TiNi5 (C2/m)

This crystal was modelled from TaNi5 (C2/m) by replacing Ta by Nb, then replacing Nb by Ti.

The geometry is from r2SCAN (VASP, 500 eV cutoff) under symmetry constraints. Values from PBEsol (VASP), the machine-learned potential PET-OMat-S and GAM (VASP) follow a separate relaxation.

Computing times, on virtual CPUs of a shared Intel Xeon server
Method | k-points | One run
r2SCAN (VASP) | 11×11×8 | 4 min on 8 CPUs
PBEsol (VASP) | 11×11×8 | 2.4 min on 2 CPUs
GAM (VASP) | 11×11×8 | 2.9 min on 2 CPUs
PET-OMat-S | n/a | under 1 s on 1 CPU
One run is the wall time to compute the 6-atom cell from scratch, at fixed geometry with those k-points, plus any analysis of its bands, orbitals and charges, which differs between methods.

The properties listed below are for a state with no moment on Ni. GAM is a nonseparable gradient functional of the Minnesota family, made for molecules, including those with transition metals. The density of states is a broadened average over interpolated bands, and can be 20% or more from the value at the Fermi level itself.

Formation energy (eV/atom): r2SCAN gives −0.252, PBEsol gives −0.304, PET-OMat-S gives −0.282, GAM gives −0.210
Volume per atom (Å³): r2SCAN gives 11.12, PBEsol gives 10.97, PET-OMat-S gives 11.40, GAM gives 11.56
Bulk modulus (GPa): PET-OMat-S gives 191
Density of states at E_F (states/eV per atom): r2SCAN gives 1.00, PBEsol gives 1.03, GAM gives 1.06

It has no band gap in r2SCAN, and the states at the Fermi level are mainly Ni d.

At 0 K, PET-OMat-S finds no imaginary vibration in a supercell of 48 atoms.

The crystal is monoclinic (C2/m). Its primitive cell in extended XYZ format, in Å:
6
Lattice="3.9703 -1.7678 0.0101 3.9703 1.7678 0.0101 -1.6138 0 4.7471" pbc="T T T"
Ni -0.807 0 2.374
Ni 1.545 0 3.156
Ni 4.782 0 1.611
Ni 2.382 0 0.841
Ni 3.945 0 3.926
Ti 0 0 0